Crystal record: Hg2Zn3S4Se (Cm)

The starting structure is that of ZnS (F-43m), with 2/5 of the Zn replaced by Hg and 1/5 of the S replaced by Se in one ordered arrangement.

Method
HSE06: hybrid DFT, gave the structure
r2SCAN: meta-GGA DFT, relaxed for itself
PET-MAD-S 1.6+D3(BJ): machine-learned potential, relaxed for itself

Computing times, on virtual CPUs of a shared AMD EPYC server
Method | k-points | One run
HSE06 | 6×6×6 | 3.5 min on 8 CPUs
r2SCAN | 6×6×6 | 2.9 min on 4 CPUs
r2SCAN+D4 | 6×6×6 | 2.8 min on 1 CPU
HISS | 3×3×3 | 97 s on 1 CPU
PET-MAD-S 1.6+D3(BJ) | n/a | under 1 s on 1 CPU
One run is the wall time to compute the 10-atom cell from scratch, at fixed geometry with those k-points, plus any analysis of its bands, orbitals and charges, which differs between methods.

Spin-orbit coupling is left out of the properties listed below, though the crystal holds Hg. The formation energy's elemental references include the S8 molecule.

Structure
data_Hg2Zn3S4Se
_symmetry_space_group_name_H-M 'Cm'
_symmetry_Int_Tables_number 8
_cell_length_a 13.284
_cell_length_b 3.996
_cell_length_c 9.848
_cell_angle_alpha 90
_cell_angle_beta 119.35
_cell_angle_gamma 90
loop_
_atom_site_label
_atom_site_fract_x
_atom_site_fract_y
_atom_site_fract_z
S1 0.9976 0 0.7255
S2 0.6093 0 0.1554
S3 0.2153 0 0.5722
S4 0.3909 0 0.3491
Zn1 0.1949 0 0.7957
Zn2 0.8011 0 0.2113
Zn3 0.4006 0 0.5955
Se1 0.7902 0 0.9528
Hg1 0.9998 0 0.9856
Hg2 0.6002 0 0.407

Stability
At 0 K, PBEsol in a DFT program finds no imaginary vibration at the zone centre.

Properties
Property | HSE06 | r2SCAN | PET-MAD-S 1.6+D3(BJ)
Band gap (eV) | 1.64 | 1.05 | n/a
Formation energy (eV/atom) | −0.660 | −0.656 | −0.700
Volume per atom (Å³) | 22.78 | 22.52 | 22.20
Bulk modulus (GPa) | n/a | n/a | 66

In HSE06 the gap is direct. The hybrid HISS in a DFT program disagrees on the band gap, giving 2.09 eV. PBEsol in a DFT program disagrees on the band gap, giving 0.61 eV.